Relaxed structures: MgScNi

Films of MgScNi with (10-10) faces were cut to different thicknesses. Each has the bulk's composition, and bare surfaces. Indices refer to the conventional cell of the ordered crystal (P-62m). The in-plane lattice was held at the bulk's, and all atoms relaxed.

MgScNi (P-62m), relaxed in r2SCAN (our DFT code):
{"group": "P-62m", "cell": {"a": 7.021, "c": 3.691}, "sites": [["Mg", "3g", 0, 0.7491, 0.5], ["Ni", "1a", 0, 0, 0], ["Ni", "2d", "1/3", "2/3", 0.5], ["Sc", "3f", 0, 0.4105, 0]]}

MgScNi (P-62m), relaxed in PBEsol (our DFT code):
{"group": "P-62m", "cell": {"a": 6.996, "c": 3.638}, "sites": [["Mg", "3g", 0, 0.7477, 0.5], ["Ni", "1a", 0, 0, 0], ["Ni", "2d", "1/3", "2/3", 0.5], ["Sc", "3f", 0, 0.41, 0]]}

MgScNi (P-62m), relaxed in optPBE-vdW (VASP):
{"group": "P-62m", "cell": {"a": 7.066, "c": 3.7}, "sites": [["Mg", "3g", 0, 0.7482, 0.5], ["Ni", "1a", 0, 0, 0], ["Ni", "2d", "1/3", "2/3", 0.5], ["Sc", "3f", 0, 0.41, 0]]}

MgScNi (P-62m), relaxed in r2SCAN+rVV10 (our DFT code):
{"group": "P-62m", "cell": {"a": 7.003, "c": 3.677}, "sites": [["Mg", "3g", 0, 0.749, 0.5], ["Ni", "1a", 0, 0, 0], ["Ni", "2d", "1/3", "2/3", 0.5], ["Sc", "3f", 0, 0.4106, 0]]}

The (10-10) surface of MgScNi (P-62m), 6.1 Å film, relaxed in r2SCAN (our DFT code):
9
Lattice="7.0225 0 0 0 3.6895 0 0 0 17.9686" pbc="T T F"
Sc 1.758 0 6.688
Ni 0.097 1.845 7.164
Mg 4.471 1.845 7.274
Ni 3.59 0 8.984
Sc 6.449 0 8.984
Mg 1.888 1.845 8.984
Mg 4.471 1.845 10.694
Ni 0.097 1.845 10.805
Sc 1.758 0 11.281

The (10-10) surface of MgScNi (P-62m), 6.1 Å film, relaxed in PBEsol (our DFT code):
9
Lattice="6.9962 0 0 0 3.6377 0 0 0 17.9686" pbc="T T F"
Sc 1.751 0 6.693
Ni 0.092 1.819 7.172
Mg 4.457 1.819 7.252
Ni 3.59 0 8.984
Sc 6.419 0 8.984
Mg 1.878 1.819 8.984
Mg 4.457 1.819 10.716
Ni 0.092 1.819 10.797
Sc 1.751 0 11.276

The (10-10) surface of MgScNi (P-62m), 6.1 Å film, relaxed in optPBE-vdW (VASP):
9
Lattice="7.0662 0 0 0 3.6998 0 0 0 17.9686" pbc="T T F"
Sc 1.8 0 6.67
Ni 0.087 1.85 7.139
Mg 4.49 1.85 7.23
Ni 3.614 0 8.984
Sc 6.478 0 8.984
Mg 1.886 1.85 8.984
Mg 4.49 1.85 10.739
Ni 0.087 1.85 10.83
Sc 1.8 0 11.299

The (10-10) surface of MgScNi (P-62m), 6.1 Å film, relaxed in r2SCAN+rVV10 (our DFT code):
9
Lattice="7.0031 0 0 0 3.6773 0 0 0 17.9686" pbc="T T F"
Sc 1.752 0 6.686
Ni 0.095 1.839 7.169
Mg 4.458 1.839 7.266
Ni 3.587 0 8.984
Sc 6.429 0 8.984
Mg 1.885 1.839 8.984
Mg 4.458 1.839 10.702
Ni 0.095 1.839 10.799
Sc 1.752 0 11.283

The (10-10) surface of MgScNi (P-62m), 12.1 Å film, relaxed in r2SCAN (our DFT code):
18
Lattice="7.0225 0 0 0 3.6895 0 0 0 24.0276" pbc="T T F"
Sc 1.71 0 6.71
Mg 4.492 1.845 7.128
Ni 0.072 1.845 7.248
Ni 3.548 0 8.697
Sc 6.446 0 9.049
Mg 1.825 1.845 9.082
Mg 4.393 1.845 10.378
Ni 0.009 1.845 11.078
Sc 2.083 0 11.525
Sc 5.595 0 12.502
Ni 3.52 1.845 12.949
Mg 0.882 1.845 13.65
Mg 5.336 1.845 14.945
Sc 2.935 0 14.978
Ni 0.037 0 15.331
Ni 3.583 1.845 16.78
Mg 0.981 1.845 16.9
Sc 5.222 0 17.318

The (10-10) surface of MgScNi (P-62m), 12.1 Å film, relaxed in PBEsol (our DFT code):
18
Lattice="6.9962 0 0 0 3.6377 0 0 0 24.0276" pbc="T T F"
Sc 1.726 0 6.736
Mg 4.494 1.819 7.099
Ni 0.081 1.819 7.26
Ni 3.544 0 8.685
Sc 6.409 0 9.045
Mg 1.809 1.819 9.109
Mg 4.365 1.819 10.385
Ni 6.992 1.819 11.076
Sc 2.064 0 11.545
Sc 5.562 0 12.482
Ni 3.494 1.819 12.951
Mg 0.867 1.819 13.643
Mg 5.307 1.819 14.919
Sc 2.911 0 14.982
Ni 0.046 0 15.343
Ni 3.579 1.819 16.767
Mg 0.995 1.819 16.929
Sc 5.224 0 17.292

The (10-10) surface of MgScNi (P-62m), 12.1 Å film, relaxed in optPBE-vdW (VASP):
18
Lattice="7.0662 0 0 0 3.6998 0 0 0 24.0276" pbc="T T F"
Sc 1.762 0 6.671
Mg 4.524 1.85 7.067
Ni 0.077 1.85 7.193
Ni 3.577 0 8.677
Sc 6.472 0 9.011
Mg 1.824 1.85 9.071
Mg 4.412 1.85 10.377
Ni 7.063 1.85 11.064
Sc 2.086 0 11.527
Sc 5.619 0 12.5
Ni 3.53 1.85 12.964
Mg 0.879 1.85 13.651
Sc 2.939 0 15.017
Mg 5.357 1.85 14.957
Ni 0.044 0 15.351
Ni 3.61 1.85 16.835
Mg 0.991 1.85 16.961
Sc 5.296 0 17.357

The (10-10) surface of MgScNi (P-62m), 12.1 Å film, relaxed in r2SCAN+rVV10 (our DFT code):
18
Lattice="7.0031 0 0 0 3.6773 0 0 0 24.0276" pbc="T T F"
Sc 1.701 0 6.711
Mg 4.478 1.839 7.123
Ni 0.066 1.839 7.259
Ni 3.542 0 8.704
Sc 6.428 0 9.058
Mg 1.821 1.839 9.086
Mg 4.382 1.839 10.382
Ni 0.012 1.839 11.082
Sc 2.079 0 11.524
Sc 5.581 0 12.504
Ni 3.514 1.839 12.946
Mg 0.88 1.839 13.646
Mg 5.323 1.839 14.941
Sc 2.926 0 14.97
Ni 0.041 0 15.324
Ni 3.568 1.839 16.768
Mg 0.977 1.839 16.904
Sc 5.203 0 17.316

The (10-10) surface of MgScNi (P-62m), 18.2 Å film, relaxed in r2SCAN (our DFT code):
27
Lattice="7.0225 0 0 0 3.6895 0 0 0 30.0865" pbc="T T F"
Sc 1.716 0 6.711
Mg 4.513 1.845 7.105
Ni 0.084 1.845 7.254
Ni 3.562 0 8.654
Sc 6.446 0 9.048
Mg 1.844 1.845 9.069
Mg 4.392 1.845 10.37
Ni 7.018 1.845 11.004
Sc 2.098 0 11.502
Sc 5.557 0 12.526
Ni 3.512 1.845 12.957
Mg 0.862 1.845 13.523
Sc 2.863 0 15.043
Ni 7.01 0 15.043
Mg 5.232 1.845 15.043
Mg 0.862 1.845 16.563
Ni 3.512 1.845 17.129
Sc 5.557 0 17.561
Sc 2.098 0 18.585
Ni 7.018 1.845 19.083
Mg 4.392 1.845 19.717
Sc 6.446 0 21.039
Mg 1.844 1.845 21.017
Ni 3.562 0 21.432
Ni 0.084 1.845 22.833
Mg 4.513 1.845 22.981
Sc 1.716 0 23.376

The (10-10) surface of MgScNi (P-62m), 18.2 Å film, relaxed in PBEsol (our DFT code):
27
Lattice="6.9962 0 0 0 3.6377 0 0 0 30.0865" pbc="T T F"
Sc 1.742 0 6.751
Mg 4.52 1.819 7.094
Ni 0.1 1.819 7.274
Ni 3.564 0 8.663
Sc 6.416 0 9.056
Mg 1.832 1.819 9.108
Mg 4.37 1.819 10.395
Ni 6.978 1.819 11.021
Sc 2.078 0 11.529
Sc 5.532 0 12.536
Ni 3.491 1.819 12.971
Mg 0.851 1.819 13.524
Sc 2.834 0 15.043
Ni 6.97 0 15.043
Mg 5.191 1.819 15.043
Mg 0.851 1.819 16.562
Ni 3.491 1.819 17.115
Sc 5.532 0 17.55
Sc 2.078 0 18.557
Ni 6.978 1.819 19.065
Mg 4.37 1.819 19.691
Sc 6.416 0 21.03
Mg 1.832 1.819 20.979
Ni 3.564 0 21.423
Ni 0.1 1.819 22.812
Mg 4.52 1.819 22.992
Sc 1.742 0 23.336

The (10-10) surface of MgScNi (P-62m), 18.2 Å film, relaxed in optPBE-vdW (VASP):
27
Lattice="7.0662 0 0 0 3.6998 0 0 0 30.0865" pbc="T T F"
Sc 1.771 0 6.649
Mg 4.542 1.85 7.028
Ni 0.089 1.85 7.168
Ni 3.59 0 8.626
Sc 6.474 0 8.984
Mg 1.84 1.85 9.034
Mg 4.414 1.85 10.353
Ni 7.05 1.85 10.982
Sc 2.099 0 11.479
Sc 5.597 0 12.511
Ni 3.535 1.85 12.954
Mg 0.87 1.85 13.509
Sc 2.875 0 15.043
Ni 7.054 0 15.043
Mg 5.26 1.85 15.043
Mg 0.87 1.85 16.578
Ni 3.535 1.85 17.133
Sc 5.597 0 17.576
Sc 2.099 0 18.608
Ni 7.05 1.85 19.105
Mg 4.414 1.85 19.734
Sc 6.474 0 21.102
Mg 1.84 1.85 21.052
Ni 3.59 0 21.46
Ni 0.089 1.85 22.919
Mg 4.542 1.85 23.058
Sc 1.771 0 23.437

The (10-10) surface of MgScNi (P-62m), 18.2 Å film, relaxed in r2SCAN+rVV10 (our DFT code):
27
Lattice="7.0031 0 0 0 3.6773 0 0 0 30.0865" pbc="T T F"
Sc 1.707 0 6.723
Mg 4.498 1.839 7.11
Ni 0.078 1.839 7.276
Ni 3.554 0 8.671
Sc 6.426 0 9.065
Mg 1.84 1.839 9.082
Mg 4.379 1.839 10.383
Ni 7.001 1.839 11.016
Sc 2.093 0 11.509
Sc 5.543 0 12.533
Ni 3.505 1.839 12.964
Mg 0.863 1.839 13.527
Sc 2.858 0 15.043
Ni 6.993 0 15.043
Mg 5.22 1.839 15.043
Mg 0.863 1.839 16.56
Ni 3.505 1.839 17.122
Sc 5.543 0 17.553
Sc 2.093 0 18.577
Ni 7.001 1.839 19.071
Mg 4.379 1.839 19.704
Sc 6.426 0 21.021
Mg 1.84 1.839 21.004
Ni 3.554 0 21.416
Ni 0.078 1.839 22.811
Mg 4.498 1.839 22.977
Sc 1.707 0 23.363
